Relaxed structures: BN

Hydrostatic pressure was applied to BN. The atoms and the lattice relaxed at each pressure.

BN (P63/mmc), at 1 GPa, relaxed in r2SCAN+rVV10 (VASP):
{"group": "P6_3/mmc", "cell": {"a": 2.499, "c": 6.392}, "sites": [["B", "2b", 0, 0, 0.25], ["N", "2d", "1/3", "2/3", 0.75]]}

BN (P63/mmc), at 1 GPa, relaxed in LDA (Quantum ESPRESSO):
{"group": "P6_3/mmc", "cell": {"a": 2.486, "c": 6.326}, "sites": [["B", "2b", 0, 0, 0.25], ["N", "2d", "1/3", "2/3", 0.75]]}

BN (P63/mmc), at 2 GPa, relaxed in r2SCAN+rVV10 (VASP):
{"group": "P6_3/mmc", "cell": {"a": 2.497, "c": 6.282}, "sites": [["B", "2b", 0, 0, 0.25], ["N", "2d", "1/3", "2/3", 0.75]]}

BN (P63/mmc), at 2 GPa, relaxed in LDA (Quantum ESPRESSO):
{"group": "P6_3/mmc", "cell": {"a": 2.483, "c": 6.193}, "sites": [["B", "2b", 0, 0, 0.25], ["N", "2d", "1/3", "2/3", 0.75]]}

BN (P63/mmc), at 3 GPa, relaxed in r2SCAN+rVV10 (VASP):
{"group": "P6_3/mmc", "cell": {"a": 2.495, "c": 6.189}, "sites": [["B", "2b", 0, 0, 0.25], ["N", "2d", "1/3", "2/3", 0.75]]}

BN (P63/mmc), at 3 GPa, relaxed in LDA (Quantum ESPRESSO):
{"group": "P6_3/mmc", "cell": {"a": 2.481, "c": 6.089}, "sites": [["B", "2b", 0, 0, 0.25], ["N", "2d", "1/3", "2/3", 0.75]]}
